Ag4CuIn3 (P2/m)

The starting structure is that of Ag (P6_3/mmc), with 3/8 of the Ag replaced by In and 1/8 of the Ag replaced by Cu in one ordered arrangement.

PBEsol: plane-wave DFT (VASP), gave the structure
PET-OMat-S: machine-learned potential, relaxed for itself

Computing times, on virtual CPUs of a shared Intel Xeon server
Method | k-points | One run
PBEsol (VASP) | 8×13×4 | 2.2 min on 4 CPUs
r2SCAN (VASP) | 8×13×4 | 3.8 min on 16 CPUs
v2-sregTM (VASP) | 8×13×4 | 2 min on 16 CPUs
PET-OMat-S | n/a | under 1 s on 1 CPU
One run is the wall time to compute the 8-atom cell from scratch, at fixed geometry with those k-points, plus any analysis of its bands, orbitals and charges, which differs between methods.

A machine-learned potential finds that this structure, once disturbed, distorts and gains at least 10 meV per atom. The density of states is a broadened average over interpolated bands, and can be 20% or more from the value at the Fermi level itself.

{"space_group": "P2/m (No. 10)", "abc_angstrom": [4.855, 3.19, 9.404], "angles": [90, 94.75, 90], "sites": [["Cu", "1c", 0, 0, 0.5], ["Ag", "1e", 0.5, 0.5, 0], ["Ag", "1h", 0.5, 0.5, 0.5], ["Ag", "2m", 0.3492, 0, 0.2547], ["In", "1a", 0, 0, 0], ["In", "2n", 0.1453, 0.5, 0.7241]]}

Formation energy (eV/atom): PBEsol gives 0.015, PET-OMat-S gives 0.020
Volume per atom (Å³): PBEsol gives 18.15, PET-OMat-S gives 19.36
Bulk modulus (GPa): PET-OMat-S gives 65
Density of states at E_F (states/eV per atom): PBEsol gives 0.26

It has no band gap in PBEsol.

At 0 K, PET-OMat-S finds it unstable, with imaginary vibration at the zone centre (down to 35i cm⁻¹).